Magnetic moments of Ho4Ni13C4 (Cmmm)

The starting structure is Materials Project mp-863728.

Method
VASP relaxed the atoms and the lattice in PBE, with PBE PAW potentials (C, Ni_pv, Ho_3), a 520 eV cutoff, Gaussian smearing of 0.1 eV and 3×3×7 k-points along the computed cell's own vectors. The spins are collinear and spin–orbit coupling is left out, so no moment has an orbital part. An atom's moment is the part within a sphere round it, so the atoms' moments needn't add up to the cell's.

Computing times, on virtual CPUs of a shared Intel Xeon server
Method | k-points | Work | Runs | Total CPU time
PBE (VASP) | 3×3×7 | 1 cell of 21 atoms, relaxed | 4 | 3.2 h
A total includes any relaxation, mostly from another method's geometry, and further runs for band edges, spin states, other properties or references, whose cells and meshes can differ.

The 4f electrons of Ho are frozen in the core, as in Ho³⁺, so no computed moment includes theirs. By Hund's rules the free ion has 10 μB, from spin and orbit together, and a crystal's field can lower that. The PBE formation energy is against the pure elements, each relaxed by the same method, and has no fitted corrections. In a test on known compounds, such values lay typically 0.05 eV per atom from measured enthalpies, and over 0.18 in one case of ten. It doesn't show whether the crystal is stable against other compounds.

Structure
The crystal is orthorhombic, Cmmm (No. 65), with a = 11.696 Å, b = 11.955 Å, c = 3.843 Å. These and the sites are of the conventional cell, and the computed one has 21 atoms.

Element | Site | Position | Spin moment in PBE, without the 4f electrons of Ho (μB)
C | 4i | 0, 0.4430, 0 | 0.00
C | 4e | 1/4, 1/4, 0 | 0.00
Ni | 2a | 0, 0, 0 | 0.00
Ni | 8p | 0.1075, 0.3232, 0 | 0.00
Ni | 4f | 1/4, 1/4, 1/2 | 0.00
Ni | 8p | 0.1826, 0.1083, 0 | 0.00
Ni | 4h | 0.1225, 0, 1/2 | 0.00
Ho | 4h | 0.3478, 0, 1/2 | 0.00
Ho | 4j | 0, 0.1880, 1/2 | 0.00

Results
Net spin moment of the 21-atom cell, without the 4f electrons of Ho: PBE gives 0.00 μB
Formation energy: PBE gives −0.355 eV/atom
Volume: PBE gives 12.80 Å³ per atom

In PBE the state given has no atom with a moment of 0.1 μB or more, and no gap or one of under 0.1 eV. Its spins started with sizes of 1.5 μB on Ni. The crystal was first relaxed from a start with parallel spins, and two other patterns of signs were then tried at that geometry. Both ended with much the same moments as the first. An order that wasn't tried may lie lower. The relaxation kept the symmetry of the atoms and their starting spins. Any distortions of under 0.02 Å were then averaged out.